Relaxed structures from a DFT study of interstitial Pt in LaAlO3 (R-3c)

They can include metastable forms and reference structures, such as a clean host or a free molecule. Learned potentials proposed many of the starting structures, and made any amorphous part.

A periodic cell (Al16La16O48Pt, charge +3, net moment 1 μB), relaxed in DD-RSH-CAM:
81
Lattice="-5.3688 3.0997 8.7405 -5.3688 -3.0997 -8.7405 0 -6.1993 8.7405" pbc="T T T"
La -5.36 -3.106 -5.471
O -5.345 -4.614 -3.353
O -4.113 -2.199 -3.316
O -6.818 -2.369 -3.177
Al -5.428 -3.151 -2.28
La -2.209 -1.23 -1.492
O -3.951 -3.891 -1.217
La -5.38 -6.203 -1.105
La -8.086 -1.554 -1.103
O -5.434 -1.571 -1.075
O -6.628 -3.996 -1.032
Pt -4.046 -2.324 -0.019
O -5.34 -7.714 1.027
O -2.672 -3.073 1.03
O -6.818 -0.689 1.042
O -1.451 -0.679 1.002
O -4.154 -5.302 1.06
O -8.139 -3.087 1.067
O -6.889 -5.52 1.222
O -9.51 -0.81 1.185
O -4.124 -0.764 1.19
La -5.856 -3.424 1.464
Al -5.374 -6.287 2.203
Al -8.121 -1.511 2.197
Al -2.643 -1.482 2.266
O -1.254 -2.295 3.141
O -3.935 -6.932 3.175
O -6.605 -7.142 3.322
La -2.682 -4.681 3.301
O -3.944 -2.471 3.272
O -9.335 -2.43 3.319
O -6.7 -2.258 3.292
O -8.129 -0.026 3.299
La -5.401 0.003 3.294
O -2.73 -0.038 3.33
La -8.181 -4.703 3.371
O -5.473 -4.733 3.383
Al -5.374 -3.107 4.439
Al -0.029 -3.079 4.356
Al -2.671 1.523 4.362
O -2.596 -6.124 5.334
O -8.03 -6.163 5.396
La -5.378 -6.199 5.443
O -1.463 -3.715 5.397
La -8.048 -1.555 5.417
O -5.306 -1.535 5.423
O -6.732 0.698 5.427
O -4.099 0.869 5.399
O -9.5 -3.931 5.533
O -4.131 -3.926 5.539
O -6.815 -3.756 5.454
La -2.701 -1.547 5.461
Al -2.695 -4.571 6.519
Al -5.311 -0.041 6.523
Al -8.041 -4.65 6.57
O -6.602 -5.392 7.537
O -1.177 -5.336 7.496
O -3.933 -0.749 7.54
La -5.37 -3.102 7.628
O -9.261 -5.533 7.701
O -3.909 -5.542 7.66
O -8.097 -3.155 7.69
O -2.73 -3.144 7.692
O -6.631 -0.85 7.7
O -5.297 1.53 7.652
Al -5.415 -6.098 8.734
Al -8.032 -1.679 8.712
Al -2.759 -1.596 8.698
Al -10.675 -6.164 8.758
La -8.061 -4.667 9.83
La -2.696 -4.65 9.816
O -5.343 -4.603 9.762
O -4.173 -2.226 9.758
La -5.316 -0.003 9.829
O -6.839 -2.351 9.924
Al -5.397 -3.108 10.887
O -3.939 -3.826 11.926
O -6.625 -3.998 12.005
O -5.407 -1.594 12.062
Al -8.066 -4.659 13.021
La -5.245 -3.061 14.097

A periodic cell (Al16La16O48Pt, charge +2), relaxed in DD-RSH-CAM:
81
Lattice="-5.3688 3.0997 8.7405 -5.3688 -3.0997 -8.7405 0 -6.1993 8.7405" pbc="T T T"
La -5.371 -3.113 -5.469
O -5.327 -4.609 -3.338
O -4.106 -2.192 -3.321
O -6.821 -2.389 -3.196
Al -5.42 -3.127 -2.259
La -2.232 -1.251 -1.473
O -3.945 -3.895 -1.218
La -5.373 -6.191 -1.095
La -8.071 -1.565 -1.097
O -5.482 -1.549 -1.108
O -6.629 -4.005 -1.031
Pt -4.035 -2.329 -0.012
O -5.33 -7.709 1.022
O -1.44 -0.653 1.009
O -4.166 -5.308 1.065
O -8.132 -3.081 1.062
O -2.587 -3.109 1.085
O -6.824 -0.678 1.054
O -6.894 -5.518 1.225
O -9.513 -0.812 1.184
O -4.123 -0.763 1.195
La -5.837 -3.407 1.449
Al -5.378 -6.282 2.203
Al -8.126 -1.514 2.198
Al -2.649 -1.531 2.236
O -3.932 -6.925 3.174
O -1.249 -2.269 3.174
O -6.603 -7.153 3.317
La -2.701 -4.65 3.258
O -3.963 -2.466 3.297
O -9.338 -2.435 3.321
O -6.705 -2.258 3.291
O -8.141 -0.028 3.304
La -5.392 -0.013 3.285
O -2.743 -0.049 3.316
La -8.18 -4.693 3.362
O -5.483 -4.732 3.385
Al -5.376 -3.104 4.439
Al -0.029 -3.078 4.362
Al -2.672 1.52 4.356
O -2.587 -6.125 5.333
O -8.015 -6.162 5.395
O -1.465 -3.704 5.401
La -8.045 -1.545 5.433
O -5.297 -1.529 5.414
La -2.7 -1.543 5.446
O -6.733 0.699 5.427
O -4.101 0.879 5.397
La -5.368 -6.208 5.459
O -9.504 -3.937 5.535
O -4.136 -3.932 5.544
O -6.821 -3.742 5.461
Al -2.691 -4.574 6.515
Al -5.311 -0.043 6.519
Al -8.044 -4.644 6.572
O -6.606 -5.369 7.549
O -1.175 -5.339 7.493
O -3.924 -0.745 7.533
La -5.379 -3.101 7.633
O -9.257 -5.542 7.699
O -3.903 -5.548 7.653
O -8.115 -3.143 7.701
O -2.738 -3.148 7.696
O -6.614 -0.88 7.664
O -5.306 1.523 7.656
Al -5.413 -6.127 8.722
Al -8.026 -1.63 8.736
Al -2.761 -1.593 8.703
Al -10.677 -6.163 8.755
La -8.058 -4.655 9.825
La -2.696 -4.665 9.815
O -5.322 -4.614 9.757
O -4.182 -2.215 9.758
La -5.366 0.006 9.814
O -6.833 -2.388 9.91
Al -5.394 -3.113 10.886
O -3.933 -3.82 11.922
O -6.616 -4.015 11.998
O -5.423 -1.595 12.063
Al -8.062 -4.653 13.019
La -5.258 -3.065 14.095

A periodic cell (Al16La16O48Pt, charge +1, net moment 1 μB), relaxed in DD-RSH-CAM:
81
Lattice="-5.3688 3.0997 8.7405 -5.3688 -3.0997 -8.7405 0 -6.1993 8.7405" pbc="T T T"
La -5.349 -3.096 -5.42
Al -8.049 -1.57 -4.319
O -6.684 -2.433 -3.369
O -4.139 -2.208 -3.31
O -5.212 -4.704 -3.241
Al -5.433 -3.108 -2.166
Pt -2.682 -3.098 -2.165
O -6.791 -3.9 -1.185
La -5.358 -6.176 -1.08
La -8.049 -1.563 -1.073
O -5.497 -1.51 -1.096
O -4.23 -3.905 -0.856
La -2.65 -1.017 -0.722
Al -8.055 -4.625 -0.013
Al -2.689 -4.686 0.066
O -6.673 -5.514 1.001
O -9.37 -0.874 1.009
O -7.894 -3.121 1.111
La -5.366 -3.087 1.131
O -2.549 -3.093 1.142
O -4.061 -0.805 1.125
O -5.178 -7.768 1.169
O -3.952 -5.413 1.211
O -6.705 -0.711 1.163
O -1.311 -0.671 1.229
Al -8.052 -1.547 2.13
Al -5.33 -6.203 2.203
Al -2.682 -1.548 2.279
O -6.756 -7.005 3.219
La -8.031 -4.761 3.212
O -5.489 -4.642 3.243
O -9.423 -2.427 3.179
O -4.03 -2.382 3.247
La -2.693 -4.662 3.289
O -6.673 -2.29 3.284
O -8.188 -0.003 3.268
La -5.368 -0.008 3.278
O -2.839 0.027 3.296
O -4.051 -6.868 3.403
O -1.365 -2.222 3.399
Al -2.677 -7.708 4.344
Al -5.304 -3.132 4.366
Al -0.064 -3.136 4.36
La -8.085 -2.077 5.128
O -9.37 -4.059 5.329
O -6.505 0.809 5.264
O -3.985 -3.97 5.369
O -7.887 -6.261 5.541
La -5.356 -6.203 5.487
O -6.645 -3.922 5.513
O -5.239 -1.586 5.506
La -2.687 -1.533 5.481
O -2.539 -6.208 5.554
O -1.304 -3.83 5.554
O -3.944 0.803 5.592
Al -2.684 -4.569 6.549
Al -8.051 -4.724 6.6
Al -5.302 0.013 6.575
O -9.431 -5.463 7.596
O -4.09 -5.374 7.635
O -8.195 -3.086 7.595
O -2.85 -3.034 7.61
O -5.522 1.611 7.648
La -5.379 -3.092 7.662
O -6.595 -0.886 7.721
O -6.75 -5.324 7.779
O -1.365 -5.235 7.821
O -4.05 -0.661 7.778
Al -10.672 -6.159 8.789
Al -5.431 -6.162 8.783
O -6.684 -2.426 9.747
La -5.386 0.001 9.829
O -5.244 -4.652 9.905
La -8.043 -4.634 9.861
La -2.703 -4.532 9.936
O -3.979 -2.288 9.931
Al -5.405 -3.092 10.946
O -6.783 -3.884 11.937
O -5.558 -1.528 11.982
O -4.062 -3.78 12.148
La -5.377 -3.119 14.229

A periodic cell (Al16La16O48Pt), relaxed in DD-RSH-CAM:
81
Lattice="-5.3688 3.0997 8.7405 -5.3688 -3.0997 -8.7405 0 -6.1993 8.7405" pbc="T T T"
La -5.354 -3.087 -5.46
Al -5.372 -6.161 -4.367
Al -2.682 -1.562 -4.333
O -6.642 -2.308 -3.539
O -5.246 -4.608 -3.326
O -4.026 -2.216 -3.202
Al -5.569 -3.038 -2.265
O -7.17 -3.717 -1.456
Pt -3.15 -3.633 -1.247
O -5.605 -1.458 -1.194
La -5.325 -6.232 -1.108
La -8.093 -1.539 -1.112
La -2.591 -1.13 -1.088
O -4.992 -3.957 -0.852
Al -5.369 -0.007 -0.006
O -6.591 -5.445 0.91
O -3.962 -0.943 0.943
O -9.331 -0.839 0.986
O -5.192 -7.775 1.144
O -7.888 -3.101 1.081
O -1.288 -0.747 1.133
La -5.359 -3.054 1.188
O -6.645 -0.722 1.188
O -3.879 -5.477 1.352
O -2.384 -3.291 1.362
Al -8.035 -1.568 2.121
Al -5.337 -6.199 2.205
Al -2.644 -1.577 2.184
O -6.808 -6.941 3.125
O -9.391 -2.388 3.176
O -4.037 -2.361 3.209
O -2.846 0.051 3.194
La -8.028 -4.669 3.259
O -5.5 -4.637 3.282
O -6.697 -2.293 3.294
O -8.179 -0.027 3.262
La -5.336 0.027 3.287
La -2.655 -4.66 3.411
O -1.341 -2.168 3.402
O -4.095 -6.928 3.45
Al -8.051 -7.723 4.347
Al -5.331 -3.104 4.371
La -8.022 -1.668 5.172
O -6.626 0.733 5.336
O -9.322 -3.883 5.402
O -3.973 -3.919 5.373
O -5.221 -1.545 5.43
La -2.718 -1.519 5.389
O -7.901 -6.177 5.482
La -5.374 -6.219 5.476
O -2.495 -6.146 5.505
O -1.287 -3.793 5.548
O -6.658 -3.789 5.561
O -3.946 0.809 5.551
Al -5.357 0.026 6.544
Al -8.017 -4.637 6.606
Al -2.671 -4.535 6.558
O -9.434 -5.457 7.559
O -4.058 -5.403 7.572
La -5.351 -3.073 7.621
O -2.84 -3.04 7.621
O -6.541 -0.848 7.617
O -5.483 1.646 7.586
O -6.719 -5.333 7.778
O -1.357 -5.238 7.782
O -8.128 -3.21 7.831
O -4.177 -0.711 7.846
Al -2.694 -1.498 8.684
Al -10.69 -6.172 8.757
Al -7.897 -1.829 9.134
La -2.659 -4.561 9.849
O -6.481 -2.52 9.782
La -5.348 -0.009 9.828
La -8.015 -4.749 9.871
O -5.134 -4.734 9.929
O -3.879 -2.315 9.992
Al -5.309 -3.133 10.982
O -6.765 -3.927 11.949
O -5.49 -1.529 12.041
O -4.083 -3.793 12.189
La -5.314 -3.073 14.209

A periodic cell (Al16La16O48Pt, charge +1, atomic moments summing to 0.9 μB), relaxed in r2SCAN:
81
Lattice="-5.3688 3.0997 8.7405 -5.3688 -3.0997 -8.7405 0 -6.1993 8.7405" pbc="T T T"
La -5.378 -3.112 -5.436
Al -8.034 -1.579 -4.352
O -5.415 -4.585 -3.357
O -4.081 -2.224 -3.283
O -6.804 -2.339 -3.154
Al -5.399 -3.127 -2.211
La -2.248 -1.275 -1.421
O -3.962 -4.089 -1.296
La -5.363 -6.189 -1.068
La -8.045 -1.557 -1.069
O -5.512 -1.509 -1.128
O -6.636 -3.975 -0.999
Pt -4.028 -2.326 0.02
O -5.37 -7.705 1.05
O -1.42 -0.68 1.037
O -4.145 -5.333 1.088
O -8.136 -3.075 1.084
O -6.797 -0.707 1.089
O -2.541 -3.148 1.171
O -9.49 -0.782 1.216
O -6.878 -5.497 1.259
O -4.095 -0.563 1.335
La -5.808 -3.38 1.459
Al -5.371 -6.269 2.231
Al -8.113 -1.517 2.226
Al -2.657 -1.526 2.25
O -3.94 -6.958 3.199
O -1.252 -2.313 3.194
La -2.696 -4.637 3.279
O -9.339 -2.415 3.347
O -3.974 -2.426 3.323
O -6.713 -2.291 3.315
O -8.09 -0.031 3.34
La -5.382 -0.006 3.318
O -6.612 -7.105 3.356
La -8.152 -4.691 3.375
O -5.423 -4.726 3.408
O -2.638 -0.068 3.394
Al -0.023 -3.075 4.39
Al -5.368 -3.103 4.456
O -8.065 -6.151 5.411
O -2.631 -6.127 5.368
O -1.444 -3.745 5.426
O -5.337 -1.526 5.44
O -4.086 0.858 5.43
La -5.36 -6.215 5.5
O -6.8 -3.781 5.475
La -8.044 -1.551 5.463
La -2.679 -1.54 5.476
O -6.712 0.735 5.463
O -9.484 -3.875 5.589
O -4.115 -3.895 5.578
Al -2.684 -4.585 6.548
Al -8.037 -4.645 6.602
Al -5.312 -0.039 6.553
O -1.178 -5.356 7.521
O -6.618 -5.411 7.558
O -3.935 -0.773 7.563
O -9.273 -5.518 7.723
O -3.911 -5.522 7.689
O -2.689 -3.15 7.732
La -5.383 -3.106 7.665
O -6.627 -0.845 7.692
O -5.288 1.522 7.692
O -8.014 -3.183 7.77
Al -2.747 -1.588 8.737
Al -10.678 -6.167 8.782
Al -5.394 -6.141 8.761
Al -8.031 -1.612 8.758
O -5.408 -4.57 9.747
La -2.692 -4.664 9.847
O -4.152 -2.234 9.798
La -5.38 0.004 9.848
La -8.041 -4.648 9.853
O -6.808 -2.344 9.961
Al -5.388 -3.109 10.917
O -3.941 -3.877 11.93
O -6.624 -3.977 12.042
O -5.361 -1.604 12.11
Al -8.056 -4.652 13.061
La -5.273 -3.063 14.144
